Relaxed structures: HfZr6In

A uniaxial stress strained HfZr6In along [001]. Positive strain is tensile. Indices refer to the conventional cell of the ordered crystal (Amm2). On the cubic axes of the simpler crystal in which In and Hf aren't told apart, [001] is of the type <110>. The atoms and the rest of the lattice relaxed, so that the only stress is the imposed one.

HfZr6In (Amm2), relaxed in PBEsol:
{"group": "Amm2", "cell": {"a": 8.747, "b": 6.347, "c": 18.948}, "sites": [["Hf", "2a", 0, 0, 0.328], ["Hf", "2a", 0, 0, 0.6704], ["Hf", "2b", 0.5, 0, 0.3349], ["In", "2a", 0, 0, 0.9997], ["In", "2b", 0.5, 0, 0.002], ["In", "2b", 0.5, 0, 0.6651], ["Zr", "2a", 0, 0, 0.1646], ["Zr", "2a", 0, 0, 0.499], ["Zr", "2a", 0, 0, 0.8336], ["Zr", "2b", 0.5, 0, 0.169], ["Zr", "2b", 0.5, 0, 0.4989], ["Zr", "2b", 0.5, 0, 0.8355], ["Zr", "8f", 0.2461, 0.2473, 0.5838], ["Zr", "8f", 0.2496, 0.249, 0.4166], ["Zr", "8f", 0.2537, 0.2476, 0.7495]]}

HfZr6In (Amm2), relaxed in HSE06:
{"group": "Amm2", "cell": {"a": 8.952, "b": 6.41, "c": 19.172}, "sites": [["Hf", "2a", 0, 0, 0.3267], ["Hf", "2a", 0, 0, 0.6708], ["Hf", "2b", 0.5, 0, 0.335], ["In", "2a", 0, 0, 0.9994], ["In", "2b", 0.5, 0, 0.0016], ["In", "2b", 0.5, 0, 0.6664], ["Zr", "2a", 0, 0, 0.1637], ["Zr", "2a", 0, 0, 0.5008], ["Zr", "2a", 0, 0, 0.8326], ["Zr", "2b", 0.5, 0, 0.1677], ["Zr", "2b", 0.5, 0, 0.4987], ["Zr", "2b", 0.5, 0, 0.8374], ["Zr", "8f", 0.2461, 0.245, 0.5842], ["Zr", "8f", 0.2511, 0.2446, 0.4162], ["Zr", "8f", 0.2522, 0.2491, 0.2493]]}

HfZr6In (Amm2), -1.6% uniaxial strain along [001], relaxed in r2SCAN:
{"group": "Amm2", "cell": {"a": 9.026, "b": 6.402, "c": 18.888}, "sites": [["Hf", "2a", 0, 0, 0.3272], ["Hf", "2a", 0, 0, 0.6713], ["Hf", "2b", 0.5, 0, 0.3347], ["In", "2a", 0, 0, 0.9994], ["In", "2b", 0.5, 0, 0.0016], ["In", "2b", 0.5, 0, 0.6658], ["Zr", "2a", 0, 0, 0.1641], ["Zr", "2a", 0, 0, 0.4995], ["Zr", "2a", 0, 0, 0.8335], ["Zr", "2b", 0.5, 0, 0.168], ["Zr", "2b", 0.5, 0, 0.4994], ["Zr", "2b", 0.5, 0, 0.8356], ["Zr", "8f", 0.2453, 0.2455, 0.584], ["Zr", "8f", 0.25, 0.2463, 0.4165], ["Zr", "8f", 0.2534, 0.2492, 0.7494]]}

HfZr6In (Amm2), -1.6% uniaxial strain along [001], relaxed in PBEsol:
{"group": "Amm2", "cell": {"a": 8.858, "b": 6.336, "c": 18.645}, "sites": [["Hf", "2a", 0, 0, 0.3278], ["Hf", "2a", 0, 0, 0.671], ["Hf", "2b", 0.5, 0, 0.3349], ["In", "2a", 0, 0, 0.9997], ["In", "2b", 0.5, 0, 0.0019], ["In", "2b", 0.5, 0, 0.665], ["Zr", "2a", 0, 0, 0.1649], ["Zr", "2a", 0, 0, 0.4987], ["Zr", "2a", 0, 0, 0.8336], ["Zr", "2b", 0.5, 0, 0.1689], ["Zr", "2b", 0.5, 0, 0.499], ["Zr", "2b", 0.5, 0, 0.835], ["Zr", "8f", 0.2455, 0.2468, 0.5839], ["Zr", "8f", 0.2492, 0.249, 0.4166], ["Zr", "8f", 0.254, 0.2475, 0.7494]]}

HfZr6In (Amm2), -1.6% uniaxial strain along [001], relaxed in HSE06:
{"group": "Amm2", "cell": {"a": 9.059, "b": 6.394, "c": 18.869}, "sites": [["Hf", "2a", 0, 0, 0.327], ["Hf", "2a", 0, 0, 0.6711], ["Hf", "2b", 0.5, 0, 0.3346], ["In", "2a", 0, 0, 0.9992], ["In", "2b", 0.5, 0, 0.0015], ["In", "2b", 0.5, 0, 0.6665], ["Zr", "2a", 0, 0, 0.1637], ["Zr", "2a", 0, 0, 0.5001], ["Zr", "2a", 0, 0, 0.833], ["Zr", "2b", 0.5, 0, 0.1674], ["Zr", "2b", 0.5, 0, 0.4996], ["Zr", "2b", 0.5, 0, 0.8364], ["Zr", "8f", 0.245, 0.2442, 0.5843], ["Zr", "8f", 0.2511, 0.2442, 0.4164], ["Zr", "8f", 0.2523, 0.2494, 0.2494]]}

HfZr6In (Amm2), -0.8% uniaxial strain along [001], relaxed in r2SCAN:
{"group": "Amm2", "cell": {"a": 8.97, "b": 6.41, "c": 19.041}, "sites": [["Hf", "2a", 0, 0, 0.3272], ["Hf", "2a", 0, 0, 0.6711], ["Hf", "2b", 0.5, 0, 0.3348], ["In", "2a", 0, 0, 0.9995], ["In", "2b", 0.5, 0, 0.0017], ["In", "2b", 0.5, 0, 0.6658], ["Zr", "2a", 0, 0, 0.164], ["Zr", "2a", 0, 0, 0.4997], ["Zr", "2a", 0, 0, 0.8335], ["Zr", "2b", 0.5, 0, 0.1681], ["Zr", "2b", 0.5, 0, 0.4992], ["Zr", "2b", 0.5, 0, 0.8359], ["Zr", "8f", 0.2457, 0.2459, 0.584], ["Zr", "8f", 0.2502, 0.2464, 0.4165], ["Zr", "8f", 0.2532, 0.2493, 0.7494]]}

HfZr6In (Amm2), -0.8% uniaxial strain along [001], relaxed in PBEsol:
{"group": "Amm2", "cell": {"a": 8.803, "b": 6.342, "c": 18.797}, "sites": [["Hf", "2a", 0, 0, 0.3279], ["Hf", "2a", 0, 0, 0.6707], ["Hf", "2b", 0.5, 0, 0.3349], ["In", "2a", 0, 0, 0.9997], ["In", "2b", 0.5, 0, 0.002], ["In", "2b", 0.5, 0, 0.665], ["Zr", "2a", 0, 0, 0.1647], ["Zr", "2a", 0, 0, 0.4988], ["Zr", "2a", 0, 0, 0.8336], ["Zr", "2b", 0.5, 0, 0.1689], ["Zr", "2b", 0.5, 0, 0.499], ["Zr", "2b", 0.5, 0, 0.8352], ["Zr", "8f", 0.2458, 0.247, 0.5838], ["Zr", "8f", 0.2494, 0.249, 0.4166], ["Zr", "8f", 0.2539, 0.2476, 0.7494]]}

HfZr6In (Amm2), -0.8% uniaxial strain along [001], relaxed in HSE06:
{"group": "Amm2", "cell": {"a": 9.004, "b": 6.403, "c": 19.022}, "sites": [["Hf", "2a", 0, 0, 0.3269], ["Hf", "2a", 0, 0, 0.6709], ["Hf", "2b", 0.5, 0, 0.3348], ["In", "2a", 0, 0, 0.9993], ["In", "2b", 0.5, 0, 0.0015], ["In", "2b", 0.5, 0, 0.6665], ["Zr", "2a", 0, 0, 0.1637], ["Zr", "2a", 0, 0, 0.5004], ["Zr", "2a", 0, 0, 0.8328], ["Zr", "2b", 0.5, 0, 0.1675], ["Zr", "2b", 0.5, 0, 0.4992], ["Zr", "2b", 0.5, 0, 0.8369], ["Zr", "8f", 0.2457, 0.2446, 0.5842], ["Zr", "8f", 0.2512, 0.2444, 0.4163], ["Zr", "8f", 0.2522, 0.2493, 0.2494]]}

HfZr6In (Amm2), +0.8% uniaxial strain along [001], relaxed in r2SCAN:
{"group": "Amm2", "cell": {"a": 8.857, "b": 6.424, "c": 19.348}, "sites": [["Hf", "2a", 0, 0, 0.3294], ["Hf", "2a", 0, 0, 0.6727], ["Hf", "2b", 0.5, 0, 0.6651], ["In", "2a", 0, 0, 0.0004], ["In", "2b", 0.5, 0, 0.3344], ["In", "2b", 0.5, 0, 0.9982], ["Zr", "2a", 0, 0, 0.1667], ["Zr", "2a", 0, 0, 0.4998], ["Zr", "2a", 0, 0, 0.8362], ["Zr", "2b", 0.5, 0, 0.1634], ["Zr", "2b", 0.5, 0, 0.5015], ["Zr", "2b", 0.5, 0, 0.8316], ["Zr", "8f", 0.2465, 0.2468, 0.4161], ["Zr", "8f", 0.2503, 0.2468, 0.5836], ["Zr", "8f", 0.2531, 0.2495, 0.2506]]}

HfZr6In (Amm2), +0.8% uniaxial strain along [001], relaxed in PBEsol:
{"group": "Amm2", "cell": {"a": 8.69, "b": 6.353, "c": 19.1}, "sites": [["Hf", "2a", 0, 0, 0.3282], ["Hf", "2a", 0, 0, 0.67], ["Hf", "2b", 0.5, 0, 0.3349], ["In", "2a", 0, 0, 0.9998], ["In", "2b", 0.5, 0, 0.002], ["In", "2b", 0.5, 0, 0.665], ["Zr", "2a", 0, 0, 0.1644], ["Zr", "2a", 0, 0, 0.4992], ["Zr", "2a", 0, 0, 0.8335], ["Zr", "2b", 0.5, 0, 0.1691], ["Zr", "2b", 0.5, 0, 0.4986], ["Zr", "2b", 0.5, 0, 0.8358], ["Zr", "8f", 0.2465, 0.2477, 0.5838], ["Zr", "8f", 0.2497, 0.249, 0.4166], ["Zr", "8f", 0.2536, 0.2477, 0.7495]]}

HfZr6In (Amm2), +0.8% uniaxial strain along [001], relaxed in HSE06:
{"group": "Amm2", "cell": {"a": 8.896, "b": 6.419, "c": 19.329}, "sites": [["Hf", "2a", 0, 0, 0.3264], ["Hf", "2a", 0, 0, 0.6708], ["Hf", "2b", 0.5, 0, 0.3352], ["In", "2a", 0, 0, 0.9995], ["In", "2b", 0.5, 0, 0.0017], ["In", "2b", 0.5, 0, 0.6663], ["Zr", "2a", 0, 0, 0.1637], ["Zr", "2a", 0, 0, 0.5013], ["Zr", "2a", 0, 0, 0.8323], ["Zr", "2b", 0.5, 0, 0.1679], ["Zr", "2b", 0.5, 0, 0.4979], ["Zr", "2b", 0.5, 0, 0.8382], ["Zr", "8f", 0.2465, 0.2455, 0.5842], ["Zr", "8f", 0.251, 0.2449, 0.4162], ["Zr", "8f", 0.2524, 0.2489, 0.2493]]}

HfZr6In (Amm2), +1.6% uniaxial strain along [001], relaxed in r2SCAN:
{"group": "Amm2", "cell": {"a": 8.8, "b": 6.431, "c": 19.502}, "sites": [["Hf", "2a", 0, 0, 0.3273], ["Hf", "2a", 0, 0, 0.6703], ["Hf", "2b", 0.5, 0, 0.3351], ["In", "2a", 0, 0, 0.9997], ["In", "2b", 0.5, 0, 0.0018], ["In", "2b", 0.5, 0, 0.6655], ["Zr", "2a", 0, 0, 0.1638], ["Zr", "2a", 0, 0, 0.5006], ["Zr", "2a", 0, 0, 0.833], ["Zr", "2b", 0.5, 0, 0.1687], ["Zr", "2b", 0.5, 0, 0.498], ["Zr", "2b", 0.5, 0, 0.837], ["Zr", "8f", 0.2467, 0.2472, 0.5839], ["Zr", "8f", 0.2502, 0.2469, 0.4164], ["Zr", "8f", 0.2532, 0.2495, 0.7494]]}

HfZr6In (Amm2), +1.6% uniaxial strain along [001], relaxed in PBEsol:
{"group": "Amm2", "cell": {"a": 8.633, "b": 6.358, "c": 19.252}, "sites": [["Hf", "2a", 0, 0, 0.3284], ["Hf", "2a", 0, 0, 0.6696], ["Hf", "2b", 0.5, 0, 0.335], ["In", "2a", 0, 0, 0.9998], ["In", "2b", 0.5, 0, 0.002], ["In", "2b", 0.5, 0, 0.665], ["Zr", "2a", 0, 0, 0.1643], ["Zr", "2a", 0, 0, 0.4994], ["Zr", "2a", 0, 0, 0.8335], ["Zr", "2b", 0.5, 0, 0.1692], ["Zr", "2b", 0.5, 0, 0.4983], ["Zr", "2b", 0.5, 0, 0.8361], ["Zr", "8f", 0.2468, 0.248, 0.5837], ["Zr", "8f", 0.2497, 0.2491, 0.4166], ["Zr", "8f", 0.2535, 0.2478, 0.7495]]}

HfZr6In (Amm2), +1.6% uniaxial strain along [001], relaxed in HSE06:
{"group": "Amm2", "cell": {"a": 8.841, "b": 6.427, "c": 19.482}, "sites": [["Hf", "2a", 0, 0, 0.3261], ["Hf", "2a", 0, 0, 0.6706], ["Hf", "2b", 0.5, 0, 0.3356], ["In", "2a", 0, 0, 0.9997], ["In", "2b", 0.5, 0, 0.0018], ["In", "2b", 0.5, 0, 0.6661], ["Zr", "2a", 0, 0, 0.1638], ["Zr", "2a", 0, 0, 0.5019], ["Zr", "2a", 0, 0, 0.8318], ["Zr", "2b", 0.5, 0, 0.1681], ["Zr", "2b", 0.5, 0, 0.497], ["Zr", "2b", 0.5, 0, 0.839], ["Zr", "8f", 0.2469, 0.2459, 0.5842], ["Zr", "8f", 0.2507, 0.2451, 0.4161], ["Zr", "8f", 0.2526, 0.2486, 0.2493]]}

HfZr6In (Amm2), +1.6% uniaxial strain along [001], other dimensions held, relaxed in r2SCAN:
{"group": "Amm2", "cell": {"a": 8.913, "b": 6.417, "c": 19.502}, "sites": [["Hf", "2a", 0, 0, 0.3268], ["Hf", "2a", 0, 0, 0.6709], ["Hf", "2b", 0.5, 0, 0.335], ["In", "2a", 0, 0, 0.9996], ["In", "2b", 0.5, 0, 0.0018], ["In", "2b", 0.5, 0, 0.6657], ["Zr", "2a", 0, 0, 0.1635], ["Zr", "2a", 0, 0, 0.5006], ["Zr", "2a", 0, 0, 0.8333], ["Zr", "2b", 0.5, 0, 0.1682], ["Zr", "2b", 0.5, 0, 0.4984], ["Zr", "2b", 0.5, 0, 0.8371], ["Zr", "8f", 0.2463, 0.2463, 0.5841], ["Zr", "8f", 0.2502, 0.2461, 0.4163], ["Zr", "8f", 0.253, 0.2498, 0.7494]]}

HfZr6In (Amm2), +1.6% uniaxial strain along [001], other dimensions held, relaxed in PBEsol:
{"group": "Amm2", "cell": {"a": 8.747, "b": 6.347, "c": 19.252}, "sites": [["Hf", "2a", 0, 0, 0.3279], ["Hf", "2a", 0, 0, 0.6703], ["Hf", "2b", 0.5, 0, 0.335], ["In", "2a", 0, 0, 0.9997], ["In", "2b", 0.5, 0, 0.002], ["In", "2b", 0.5, 0, 0.6651], ["Zr", "2a", 0, 0, 0.164], ["Zr", "2a", 0, 0, 0.4994], ["Zr", "2a", 0, 0, 0.8336], ["Zr", "2b", 0.5, 0, 0.169], ["Zr", "2b", 0.5, 0, 0.4987], ["Zr", "2b", 0.5, 0, 0.836], ["Zr", "8f", 0.2463, 0.2474, 0.5839], ["Zr", "8f", 0.2497, 0.2484, 0.4165], ["Zr", "8f", 0.2534, 0.248, 0.7495]]}

HfZr6In (Amm2), +1.6% uniaxial strain along [001], other dimensions held, relaxed in HSE06:
{"group": "Amm2", "cell": {"a": 8.953, "b": 6.41, "c": 19.482}, "sites": [["Hf", "2a", 0, 0, 0.3289], ["Hf", "2a", 0, 0, 0.6742], ["Hf", "2b", 0.5, 0, 0.6648], ["In", "2a", 0, 0, 0.0005], ["In", "2b", 0.5, 0, 0.3336], ["In", "2b", 0.5, 0, 0.9982], ["Zr", "2a", 0, 0, 0.1678], ["Zr", "2a", 0, 0, 0.4984], ["Zr", "2a", 0, 0, 0.8365], ["Zr", "2b", 0.5, 0, 0.1609], ["Zr", "2b", 0.5, 0, 0.5024], ["Zr", "2b", 0.5, 0, 0.8324], ["Zr", "8f", 0.2464, 0.2448, 0.4156], ["Zr", "8f", 0.251, 0.2443, 0.5841], ["Zr", "8f", 0.2521, 0.2483, 0.7507]]}
